Relaxed structures: FeWN2

Shear strain was applied to FeWN2 between [11-20] and [0001]. The strain is the decrease of the right angle between them, in hundredths of a radian. Indices refer to the conventional cell of the ordered crystal (P63/mmc). Only the atoms relaxed in the strained cells.

FeWN2 (P-6m2), spin-polarized, relaxed in PBEsol (VASP):
{"group": "P-6m2", "cell": {"a": 2.841, "c": 10.641}, "sites": [["Fe", "2g", 0, 0, 0.2499], ["N", "2h", "1/3", "2/3", 0.1244], ["N", "2i", "2/3", "1/3", 0.3756], ["W", "1a", 0, 0, 0], ["W", "1b", 0, 0, 0.5]]}

FeWN2 (P-6m2), +0.75% shear strain between [11-20] and [0001], spin-polarized, relaxed in PBEsol (VASP):
{"group": "C2", "cell": {"a": 2.841, "b": 4.921, "c": 10.641, "beta": 90.43}, "sites": [["Fe", "4c", 0.0003, 0, 0.7499], ["N", "4c", 0.0027, 0.3332, 0.1244], ["N", "4c", 0.0028, 0.6668, 0.6244], ["W", "2a", 0, 0.9999, 0], ["W", "2b", 0, 0.0002, 0.5]]}

FeWN2 (P-6m2), +1.5% shear strain between [11-20] and [0001], spin-polarized, relaxed in PBEsol (VASP):
{"group": "C2", "cell": {"a": 2.841, "b": 4.921, "c": 10.641, "beta": 90.86}, "sites": [["Fe", "4c", 0.0005, 0, 0.7499], ["N", "4c", 0.0054, 0.3328, 0.1244], ["N", "4c", 0.0057, 0.6673, 0.6243], ["W", "2a", 0, 0.9994, 0], ["W", "2b", 0, 0.0006, 0.5]]}

FeWN2 (P-6m2), +2.25% shear strain between [11-20] and [0001], spin-polarized, relaxed in PBEsol (VASP):
{"group": "C2", "cell": {"a": 2.841, "b": 4.921, "c": 21.283, "beta": 91.29}, "sites": [["Fe", "4c", 0.0007, 0, 0.875], ["Fe", "4c", 0.0007, 0, 0.375], ["N", "4c", 0.0081, 0.3321, 0.5622], ["N", "4c", 0.0081, 0.3322, 0.0622], ["N", "4c", 0.0084, 0.6679, 0.8121], ["N", "4c", 0.0084, 0.6679, 0.3122], ["W", "2a", 0, 0.9988, 0], ["W", "2b", 0, 0.9987, 0.5], ["W", "4c", 0, 0.0013, 0.25]]}
